Mn2CoB2 (Immm)

This crystal was built from Fe2CoB2 (Immm) by replacing Fe by Mn.

r2SCAN: meta-GGA DFT (VASP), gave the structure
PBEsol: plane-wave DFT (VASP), relaxed for itself
MACE-MPA-0: machine-learned potential, relaxed for itself

Computing times, on virtual CPUs of a shared Intel Xeon server
Method | k-points | One run
r2SCAN (VASP) | 14×14×14 | not given
r2SCAN (GPAW) | 14×14×14 | 15 min on 8 CPUs
PBEsol (VASP) | 14×14×14 | not given
mBEEF (VASP) | 14×14×14 | not given
MACE-MPA-0 | n/a | under 1 s on 1 CPU
PBEsol+DMFT (w2dynamics) | 14×14×14 | not given
One run is the wall time to compute the 5-atom cell from scratch, at fixed geometry with those k-points, plus any analysis of its bands, orbitals and charges, which differs between methods. DMFT's k-points and times are for primitive cells, which can have fewer atoms, and one run covers its bands and all the iterations of its loop.

r2SCAN tends to overstate a metal's moments. The formation energy's elemental references include antiferromagnetic fcc Mn. The density of states is a broadened average over interpolated bands, and can be 20% or more from the value at the Fermi level itself. Bulk Mn2CoB2 was computed with parallel spins. At its relaxed geometry under PBEsol, the lower of two antiparallel starts ends about 65 meV per magnetic atom lower, so the moment, gap and stability given are not the ground state's. That test may not hold for r2SCAN, which finds much larger moments.

The crystal is orthorhombic, Immm (No. 71), with a = 3.128 Å, b = 4.429 Å, c = 6.583 Å. Its sites are B 4g (0, 0.302, 0); Mn 4i (0, 0, 0.293); Co 2b (1/2, 0, 0).

Property | r2SCAN | PBEsol | MACE-MPA-0
Formation energy (eV/atom) | −0.338 | −0.397 | −0.405
Spin moment per atom (μB) | 1.30 | 0.47 | n/a
Volume per atom (Å³) | 9.12 | 8.35 | 8.62
Bulk modulus (GPa) | n/a | n/a | 224
Density of states at E_F (states/eV per atom) | 0.42 | 1.02 | n/a

It has no band gap in r2SCAN, and the states at the Fermi level are mainly Mn d and Co d. RPA@PBEsol in the program VASP has no result, as its orbitals don't keep the cell's spin state. Dynamical mean-field theory (PBEsol+DMFT in w2dynamics; U = 7.3 eV and J = 0.88 eV on Co d; U = 6 eV and J = 0.76 eV on Mn d) describes the paramagnet at 600 K. Such results depend on U and J. The paramagnet is a metal whose quasiparticles are damped, so its mass enhancement is rough. It has a mass enhancement of 3.4 and unscreened d moments of up to 1.6 μB.

At 0 K, MACE-MPA-0 finds no imaginary vibration in a supercell of 40 atoms.